Relaxed structures: GeSi3C3Sn

One point defect at a time was put into GeSi3C3Sn: C vacancy (site 2 of 6); Si-on-Ge antisite (site 1 of 2). The perfect cell has 48 atoms. Its lattice was held, and the atoms relaxed.

GeSi3C3Sn (P3m1), relaxed in r2SCAN+SOC:
{"group": "P3m1", "cell": {"a": 3.382, "c": 22.742}, "sites": [["C", "1a", 0, 0, 0.2676], ["C", "1a", 0, 0, 0.5081], ["C", "1a", 0, 0, 0.7481], ["C", "1b", "1/3", "2/3", 0.3749], ["C", "1b", "1/3", "2/3", 0.856], ["C", "1c", "2/3", "1/3", 0.6149], ["Ge", "1a", 0, 0, 0.9846], ["Ge", "1c", "2/3", "1/3", 0.1354], ["Si", "1a", 0, 0, 0.1845], ["Si", "1a", 0, 0, 0.8801], ["Si", "1b", "1/3", "2/3", 0.2933], ["Si", "1b", "1/3", "2/3", 0.7721], ["Si", "1c", "2/3", "1/3", 0.0334], ["Si", "1c", "2/3", "1/3", 0.533], ["Sn", "1a", 0, 0, 0.4112], ["Sn", "1a", 0, 0, 0.6508]]}

A neutral C vacancy (site 2 of 6) in GeSi3C3Sn (P3m1), 48-atom cell, relaxed in r2SCAN:
{"group": "P31m", "cell": {"a": 5.858, "c": 22.744}, "sites": [["C", "1a", 0, 0, 0.625], ["C", "2b", "1/3", "2/3", 0.1455], ["C", "2b", "1/3", "2/3", 0.625], ["C", "3c", 0, 0.3335, 0.7331], ["C", "3c", 0, 0.3336, 0.4911], ["C", "3c", 0, 0.3782, 0.2517], ["C", "3c", 0, 0.6665, 0.3836], ["Ge", "3c", 0, 0.3297, 0.022], ["Ge", "3c", 0, 0.6674, 0.8665], ["Si", "1a", 0, 0, 0.1823], ["Si", "1a", 0, 0, 0.706], ["Si", "2b", "1/3", "2/3", 0.2305], ["Si", "2b", "1/3", "2/3", 0.706], ["Si", "3c", 0, 0.3339, 0.8159], ["Si", "3c", 0, 0.3548, 0.1295], ["Si", "3c", 0, 0.664, 0.9699], ["Si", "3c", 0, 0.6672, 0.4647], ["Sn", "3c", 0, 0.3315, 0.3456], ["Sn", "3c", 0, 0.3334, 0.5872]]}

A neutral C vacancy (site 2 of 6) in GeSi3C3Sn (P3m1), 48-atom cell, relaxed in PBEsol:
{"group": "P31m", "cell": {"a": 5.778, "c": 23.0}, "sites": [["C", "1a", 0, 0, 0.6238], ["C", "2b", "1/3", "2/3", 0.1462], ["C", "2b", "1/3", "2/3", 0.6235], ["C", "3c", 0, 0.3333, 0.4903], ["C", "3c", 0, 0.3337, 0.2506], ["C", "3c", 0, 0.3342, 0.7301], ["C", "3c", 0, 0.6659, 0.3841], ["Ge", "3c", 0, 0.3237, 0.0246], ["Ge", "3c", 0, 0.6698, 0.866], ["Si", "1a", 0, 0, 0.212], ["Si", "1a", 0, 0, 0.7044], ["Si", "2b", "1/3", "2/3", 0.2289], ["Si", "2b", "1/3", "2/3", 0.7041], ["Si", "3c", 0, 0.335, 0.8122], ["Si", "3c", 0, 0.3391, 0.1307], ["Si", "3c", 0, 0.6578, 0.9688], ["Si", "3c", 0, 0.6665, 0.4649], ["Sn", "3c", 0, 0.3314, 0.3465], ["Sn", "3c", 0, 0.3332, 0.5858]]}

A neutral C vacancy (site 2 of 6) in GeSi3C3Sn (P3m1), 48-atom cell, relaxed in r2SCAN+SOC:
{"group": "P31m", "cell": {"a": 5.858, "c": 22.742}, "sites": [["C", "1a", 0, 0, 0.6249], ["C", "2b", "1/3", "2/3", 0.1456], ["C", "2b", "1/3", "2/3", 0.6249], ["C", "3c", 0, 0.3335, 0.733], ["C", "3c", 0, 0.3336, 0.4911], ["C", "3c", 0, 0.3782, 0.2517], ["C", "3c", 0, 0.6666, 0.3836], ["Ge", "3c", 0, 0.3298, 0.022], ["Ge", "3c", 0, 0.6673, 0.8665], ["Si", "1a", 0, 0, 0.1823], ["Si", "1a", 0, 0, 0.706], ["Si", "2b", "1/3", "2/3", 0.2306], ["Si", "2b", "1/3", "2/3", 0.706], ["Si", "3c", 0, 0.3337, 0.8159], ["Si", "3c", 0, 0.3549, 0.1295], ["Si", "3c", 0, 0.6642, 0.97], ["Si", "3c", 0, 0.6672, 0.4647], ["Sn", "3c", 0, 0.3315, 0.3456], ["Sn", "3c", 0, 0.3334, 0.5872]]}

A neutral Si-on-Ge antisite (site 1 of 2) in GeSi3C3Sn (P3m1), 48-atom cell, relaxed in r2SCAN:
{"group": "P31m", "cell": {"a": 5.858, "c": 22.744}, "sites": [["C", "1a", 0, 0, 0.2518], ["C", "1a", 0, 0, 0.492], ["C", "1a", 0, 0, 0.7327], ["C", "2b", "1/3", "2/3", 0.2516], ["C", "2b", "1/3", "2/3", 0.492], ["C", "2b", "1/3", "2/3", 0.7328], ["C", "3c", 0, 0.3334, 0.385], ["C", "3c", 0, 0.6666, 0.6254], ["C", "3c", 0, 0.6667, 0.1435], ["Ge", "2b", "1/3", "2/3", 0.0153], ["Ge", "3c", 0, 0.3331, 0.8649], ["Si", "1a", 0, 0, 0.0145], ["Si", "1a", 0, 0, 0.1185], ["Si", "1a", 0, 0, 0.8157], ["Si", "2b", "1/3", "2/3", 0.1195], ["Si", "2b", "1/3", "2/3", 0.8159], ["Si", "3c", 0, 0.3283, 0.9672], ["Si", "3c", 0, 0.3334, 0.467], ["Si", "3c", 0, 0.6667, 0.707], ["Si", "3c", 0, 0.6671, 0.2275], ["Sn", "1a", 0, 0, 0.3491], ["Sn", "1a", 0, 0, 0.5889], ["Sn", "2b", "1/3", "2/3", 0.3491], ["Sn", "2b", "1/3", "2/3", 0.5889]]}

A neutral Si-on-Ge antisite (site 1 of 2) in GeSi3C3Sn (P3m1), 48-atom cell, relaxed in PBEsol:
{"group": "P31m", "cell": {"a": 5.778, "c": 23.0}, "sites": [["C", "1a", 0, 0, 0.2528], ["C", "1a", 0, 0, 0.4915], ["C", "1a", 0, 0, 0.7305], ["C", "2b", "1/3", "2/3", 0.2528], ["C", "2b", "1/3", "2/3", 0.4915], ["C", "2b", "1/3", "2/3", 0.7304], ["C", "3c", 0, 0.3333, 0.3857], ["C", "3c", 0, 0.6667, 0.1457], ["C", "3c", 0, 0.6667, 0.6244], ["Ge", "2b", "1/3", "2/3", 0.0178], ["Ge", "3c", 0, 0.3339, 0.8654], ["Si", "1a", 0, 0, 0.0181], ["Si", "1a", 0, 0, 0.1216], ["Si", "1a", 0, 0, 0.8126], ["Si", "2b", "1/3", "2/3", 0.1223], ["Si", "2b", "1/3", "2/3", 0.8124], ["Si", "3c", 0, 0.3257, 0.9663], ["Si", "3c", 0, 0.3333, 0.4668], ["Si", "3c", 0, 0.6668, 0.7051], ["Si", "3c", 0, 0.6669, 0.229], ["Sn", "1a", 0, 0, 0.3491], ["Sn", "1a", 0, 0, 0.5872], ["Sn", "2b", "1/3", "2/3", 0.3491], ["Sn", "2b", "1/3", "2/3", 0.5872]]}

A neutral Si-on-Ge antisite (site 1 of 2) in GeSi3C3Sn (P3m1), 48-atom cell, relaxed in r2SCAN+SOC:
{"group": "P31m", "cell": {"a": 5.858, "c": 22.742}, "sites": [["C", "1a", 0, 0, 0.2518], ["C", "1a", 0, 0, 0.492], ["C", "1a", 0, 0, 0.7327], ["C", "2b", "1/3", "2/3", 0.2517], ["C", "2b", "1/3", "2/3", 0.492], ["C", "2b", "1/3", "2/3", 0.7328], ["C", "3c", 0, 0.3334, 0.385], ["C", "3c", 0, 0.6666, 0.6253], ["C", "3c", 0, 0.6667, 0.1436], ["Ge", "2b", "1/3", "2/3", 0.0153], ["Ge", "3c", 0, 0.3331, 0.865], ["Si", "1a", 0, 0, 0.0145], ["Si", "1a", 0, 0, 0.1185], ["Si", "1a", 0, 0, 0.8157], ["Si", "2b", "1/3", "2/3", 0.1195], ["Si", "2b", "1/3", "2/3", 0.8159], ["Si", "3c", 0, 0.3283, 0.9673], ["Si", "3c", 0, 0.3334, 0.4669], ["Si", "3c", 0, 0.6667, 0.7069], ["Si", "3c", 0, 0.667, 0.2275], ["Sn", "1a", 0, 0, 0.3491], ["Sn", "1a", 0, 0, 0.5889], ["Sn", "2b", "1/3", "2/3", 0.3491], ["Sn", "2b", "1/3", "2/3", 0.5889]]}
